Relaxed structures: Hf3GeCN

In Hf3GeCN, one Ge atom in 6 was replaced by Al, Si or As. All runs used one cell of 36 atoms, in which the atoms and the lattice relaxed.

Hf3GeCN (P-3m1), relaxed in PBEsol:
{"group": "P-3m1", "cell": {"a": 3.226, "c": 18.709}, "sites": [["C", "2d", "1/3", "2/3", 0.4268], ["Ge", "2c", 0, 0, 0.2488], ["Hf", "1a", 0, 0, 0], ["Hf", "1b", 0, 0, 0.5], ["Hf", "2d", "1/3", "2/3", 0.6375], ["Hf", "2d", "1/3", "2/3", 0.8637], ["N", "2d", "1/3", "2/3", 0.0687]]}

Hf3GeCN (P-3m1), relaxed in r2SCAN+D3(BJ):
{"group": "P-3m1", "cell": {"a": 3.24, "c": 18.688}, "sites": [["C", "2d", "1/3", "2/3", 0.4263], ["Ge", "2c", 0, 0, 0.2487], ["Hf", "1a", 0, 0, 0], ["Hf", "1b", 0, 0, 0.5], ["Hf", "2d", "1/3", "2/3", 0.6381], ["Hf", "2d", "1/3", "2/3", 0.863], ["N", "2d", "1/3", "2/3", 0.0683]]}

Al substituting for Ge in Hf3GeCN (P-3m1), 1 in 6, relaxed in r2SCAN:
{"group": "P31m", "cell": {"a": 5.619, "c": 18.924}, "sites": [["Al", "1a", 0, 0, 0.2483], ["C", "3c", 0, 0.3333, 0.5746], ["C", "3c", 0, 0.6664, 0.4285], ["Ge", "1a", 0, 0, 0.7512], ["Ge", "2b", "1/3", "2/3", 0.2486], ["Ge", "2b", "1/3", "2/3", 0.7513], ["Hf", "1a", 0, 0, 0.5016], ["Hf", "1a", 0, 0, 0.999], ["Hf", "2b", "1/3", "2/3", 0.5014], ["Hf", "2b", "1/3", "2/3", 0.9985], ["Hf", "3c", 0, 0.3339, 0.3647], ["Hf", "3c", 0, 0.3362, 0.1347], ["Hf", "3c", 0, 0.6666, 0.8625], ["Hf", "3c", 0, 0.6668, 0.6381], ["N", "3c", 0, 0.3335, 0.9309], ["N", "3c", 0, 0.6677, 0.066]]}

Al substituting for Ge in Hf3GeCN (P-3m1), 1 in 6, relaxed in PBEsol:
{"group": "P31m", "cell": {"a": 5.578, "c": 18.854}, "sites": [["Al", "1a", 0, 0, 0.2485], ["C", "3c", 0, 0.3333, 0.5741], ["C", "3c", 0, 0.6666, 0.4286], ["Ge", "1a", 0, 0, 0.7511], ["Ge", "2b", "1/3", "2/3", 0.2486], ["Ge", "2b", "1/3", "2/3", 0.7513], ["Hf", "1a", 0, 0, 0.5015], ["Hf", "1a", 0, 0, 0.9991], ["Hf", "2b", "1/3", "2/3", 0.5014], ["Hf", "2b", "1/3", "2/3", 0.9986], ["Hf", "3c", 0, 0.3342, 0.365], ["Hf", "3c", 0, 0.336, 0.1342], ["Hf", "3c", 0, 0.6667, 0.8631], ["Hf", "3c", 0, 0.6668, 0.6377], ["N", "3c", 0, 0.3335, 0.9304], ["N", "3c", 0, 0.6677, 0.0669]]}

Al substituting for Ge in Hf3GeCN (P-3m1), 1 in 6, relaxed in r2SCAN+D3(BJ):
{"group": "P31m", "cell": {"a": 5.597, "c": 18.864}, "sites": [["Al", "1a", 0, 0, 0.2484], ["C", "3c", 0, 0.3333, 0.5745], ["C", "3c", 0, 0.6664, 0.4284], ["Ge", "1a", 0, 0, 0.7512], ["Ge", "2b", "1/3", "2/3", 0.2487], ["Ge", "2b", "1/3", "2/3", 0.7513], ["Hf", "1a", 0, 0, 0.5015], ["Hf", "1a", 0, 0, 0.999], ["Hf", "2b", "1/3", "2/3", 0.5013], ["Hf", "2b", "1/3", "2/3", 0.9986], ["Hf", "3c", 0, 0.334, 0.3644], ["Hf", "3c", 0, 0.3362, 0.1349], ["Hf", "3c", 0, 0.6666, 0.8624], ["Hf", "3c", 0, 0.6668, 0.6383], ["N", "3c", 0, 0.3335, 0.931], ["N", "3c", 0, 0.6677, 0.0662]]}

Si substituting for Ge in Hf3GeCN (P-3m1), 1 in 6, relaxed in r2SCAN:
{"group": "P31m", "cell": {"a": 5.629, "c": 18.727}, "sites": [["C", "3c", 0, 0.3333, 0.5733], ["C", "3c", 0, 0.6663, 0.4259], ["Ge", "1a", 0, 0, 0.7513], ["Ge", "2b", "1/3", "2/3", 0.2487], ["Ge", "2b", "1/3", "2/3", 0.7513], ["Hf", "1a", 0, 0, 0.4996], ["Hf", "1a", 0, 0, 0], ["Hf", "2b", "1/3", "2/3", 0.0006], ["Hf", "2b", "1/3", "2/3", 0.4994], ["Hf", "3c", 0, 0.3303, 0.1377], ["Hf", "3c", 0, 0.3317, 0.3612], ["Hf", "3c", 0, 0.6666, 0.8635], ["Hf", "3c", 0, 0.6666, 0.6377], ["N", "3c", 0, 0.3335, 0.9322], ["N", "3c", 0, 0.6662, 0.0688], ["Si", "1a", 0, 0, 0.2483]]}

Si substituting for Ge in Hf3GeCN (P-3m1), 1 in 6, relaxed in PBEsol:
{"group": "P31m", "cell": {"a": 5.584, "c": 18.687}, "sites": [["C", "3c", 0, 0.3333, 0.5729], ["C", "3c", 0, 0.6663, 0.4263], ["Ge", "1a", 0, 0, 0.7512], ["Ge", "2b", "1/3", "2/3", 0.2488], ["Ge", "2b", "1/3", "2/3", 0.7512], ["Hf", "1a", 0, 0, 0.0001], ["Hf", "1a", 0, 0, 0.4996], ["Hf", "2b", "1/3", "2/3", 0.0006], ["Hf", "2b", "1/3", "2/3", 0.4994], ["Hf", "3c", 0, 0.331, 0.1372], ["Hf", "3c", 0, 0.3319, 0.3617], ["Hf", "3c", 0, 0.6666, 0.8639], ["Hf", "3c", 0, 0.6666, 0.6373], ["N", "3c", 0, 0.3334, 0.9316], ["N", "3c", 0, 0.6663, 0.0693], ["Si", "1a", 0, 0, 0.2485]]}

Si substituting for Ge in Hf3GeCN (P-3m1), 1 in 6, relaxed in r2SCAN+D3(BJ):
{"group": "P31m", "cell": {"a": 5.606, "c": 18.674}, "sites": [["C", "3c", 0, 0.3333, 0.5733], ["C", "3c", 0, 0.6663, 0.4259], ["Ge", "1a", 0, 0, 0.7512], ["Ge", "2b", "1/3", "2/3", 0.2488], ["Ge", "2b", "1/3", "2/3", 0.7513], ["Hf", "1a", 0, 0, 0.4996], ["Hf", "1a", 0, 0, 0], ["Hf", "2b", "1/3", "2/3", 0.0006], ["Hf", "2b", "1/3", "2/3", 0.4994], ["Hf", "3c", 0, 0.3303, 0.1379], ["Hf", "3c", 0, 0.3316, 0.361], ["Hf", "3c", 0, 0.6666, 0.8633], ["Hf", "3c", 0, 0.6666, 0.6378], ["N", "3c", 0, 0.3335, 0.9321], ["N", "3c", 0, 0.6662, 0.0688], ["Si", "1a", 0, 0, 0.2483]]}

As substituting for Ge in Hf3GeCN (P-3m1), 1 in 6, relaxed in r2SCAN:
{"group": "P31m", "cell": {"a": 5.657, "c": 18.583}, "sites": [["As", "1a", 0, 0, 0.2482], ["C", "3c", 0, 0.3335, 0.5731], ["C", "3c", 0, 0.6666, 0.4246], ["Ge", "1a", 0, 0, 0.7519], ["Ge", "2b", "1/3", "2/3", 0.2482], ["Ge", "2b", "1/3", "2/3", 0.7518], ["Hf", "1a", 0, 0, 0.0012], ["Hf", "1a", 0, 0, 0.4989], ["Hf", "2b", "1/3", "2/3", 0.0015], ["Hf", "2b", "1/3", "2/3", 0.499], ["Hf", "3c", 0, 0.3316, 0.138], ["Hf", "3c", 0, 0.3326, 0.3603], ["Hf", "3c", 0, 0.6666, 0.8639], ["Hf", "3c", 0, 0.6668, 0.6376], ["N", "3c", 0, 0.3329, 0.9323], ["N", "3c", 0, 0.665, 0.0699]]}

As substituting for Ge in Hf3GeCN (P-3m1), 1 in 6, relaxed in PBEsol:
{"group": "P31m", "cell": {"a": 5.604, "c": 18.578}, "sites": [["As", "1a", 0, 0, 0.2485], ["C", "3c", 0, 0.3334, 0.5728], ["C", "3c", 0, 0.6666, 0.4254], ["Ge", "1a", 0, 0, 0.7516], ["Ge", "2b", "1/3", "2/3", 0.2485], ["Ge", "2b", "1/3", "2/3", 0.7515], ["Hf", "1a", 0, 0, 0.0009], ["Hf", "1a", 0, 0, 0.4991], ["Hf", "2b", "1/3", "2/3", 0.0011], ["Hf", "2b", "1/3", "2/3", 0.4991], ["Hf", "3c", 0, 0.3318, 0.1375], ["Hf", "3c", 0, 0.3324, 0.3609], ["Hf", "3c", 0, 0.6666, 0.8642], ["Hf", "3c", 0, 0.6667, 0.6373], ["N", "3c", 0, 0.333, 0.9317], ["N", "3c", 0, 0.6654, 0.07]]}

As substituting for Ge in Hf3GeCN (P-3m1), 1 in 6, relaxed in r2SCAN+D3(BJ):
{"group": "P31m", "cell": {"a": 5.634, "c": 18.534}, "sites": [["As", "1a", 0, 0, 0.2483], ["C", "3c", 0, 0.3335, 0.5731], ["C", "3c", 0, 0.6666, 0.4246], ["Ge", "1a", 0, 0, 0.7518], ["Ge", "2b", "1/3", "2/3", 0.2482], ["Ge", "2b", "1/3", "2/3", 0.7518], ["Hf", "1a", 0, 0, 0.0012], ["Hf", "1a", 0, 0, 0.4989], ["Hf", "2b", "1/3", "2/3", 0.0015], ["Hf", "2b", "1/3", "2/3", 0.4989], ["Hf", "3c", 0, 0.3315, 0.1382], ["Hf", "3c", 0, 0.3326, 0.3601], ["Hf", "3c", 0, 0.6666, 0.8638], ["Hf", "3c", 0, 0.6667, 0.6377], ["N", "3c", 0, 0.3329, 0.9322], ["N", "3c", 0, 0.665, 0.0699]]}
